Relaxed structures: ScCl

Sheets with different numbers of (0001) layers were taken from layered ScCl, stacked as in the bulk. Each sheet stands free in vacuum, and its atoms and in-plane lattice relaxed.

ScCl (R-3m), relaxed in r2SCAN+D3(BJ):
{"group": "R-3m", "cell": {"a": 3.498, "c": 26.285}, "sites": [["Cl", "6c", 0, 0, 0.3914], ["Sc", "6c", 0, 0, 0.215]]}

ScCl (R-3m), relaxed in rVV10:
{"group": "R-3m", "cell": {"a": 3.508, "c": 26.345}, "sites": [["Cl", "6c", 0, 0, 0.3903], ["Sc", "6c", 0, 0, 0.2149]]}

A sheet of ScCl (R-3m), 1 layer, relaxed in r2SCAN+D3(BJ):
4
Lattice="3.5012 0 0 -1.7506 3.0321 0 0 0 18.7783" pbc="T T F"
Cl 1.751 1.011 6.528
Sc 0 2.021 8.117
Sc 0 0 10.661
Cl 1.751 1.011 12.251

A sheet of ScCl (R-3m), 1 layer, relaxed in rVV10:
4
Lattice="3.5078 0 0 -1.7539 3.0378 0 0 0 18.7783" pbc="T T F"
Cl 1.754 1.013 6.497
Sc 0 2.025 8.118
Sc 0 0 10.66
Cl 1.754 1.013 12.282

A sheet of ScCl (R-3m), 2 layers, relaxed in r2SCAN+D3(BJ):
8
Lattice="3.4997 0 0 -1.7499 3.0309 0 0 0 27.5596" pbc="T T F"
Cl 1.75 1.01 6.534
Sc 0 2.021 8.125
Sc 0 0 10.668
Cl 1.75 1.01 12.252
Cl 0 0 15.308
Sc 1.75 1.01 16.892
Sc 0 2.021 19.435
Cl 0 0 21.025

A sheet of ScCl (R-3m), 2 layers, relaxed in rVV10:
8
Lattice="3.5071 0 0 -1.7535 3.0372 0 0 0 27.5596" pbc="T T F"
Cl 1.754 1.012 6.489
Sc 0 2.025 8.112
Sc 0 0 10.655
Cl 1.754 1.012 12.273
Cl 0 0 15.287
Sc 1.754 1.012 16.905
Sc 0 2.025 19.448
Cl 0 0 21.07

A sheet of ScCl (R-3m), 3 layers, relaxed in r2SCAN+D3(BJ):
12
Lattice="3.4988 0 0 -1.7494 3.03 0 0 0 36.3409" pbc="T T F"
Cl 1.749 1.01 6.531
Sc 0 2.02 8.122
Sc 0 0 10.665
Cl 1.749 1.01 12.25
Cl 0 0 15.314
Sc 1.749 1.01 16.899
Sc 0 2.02 19.442
Cl 0 0 21.027
Cl 0 2.02 24.091
Sc 0 0 25.676
Sc 1.749 1.01 28.219
Cl 0 2.02 29.81

A sheet of ScCl (R-3m), 3 layers, relaxed in rVV10:
12
Lattice="3.5073 0 0 -1.7537 3.0374 0 0 0 36.3409" pbc="T T F"
Cl 1.754 1.012 6.489
Sc 0 2.025 8.112
Sc 0 0 10.655
Cl 1.754 1.012 12.272
Cl 0 0 15.28
Sc 1.754 1.012 16.899
Sc 0 2.025 19.442
Cl 0 0 21.061
Cl 0 2.025 24.069
Sc 0 0 25.686
Sc 1.754 1.012 28.229
Cl 0 2.025 29.851
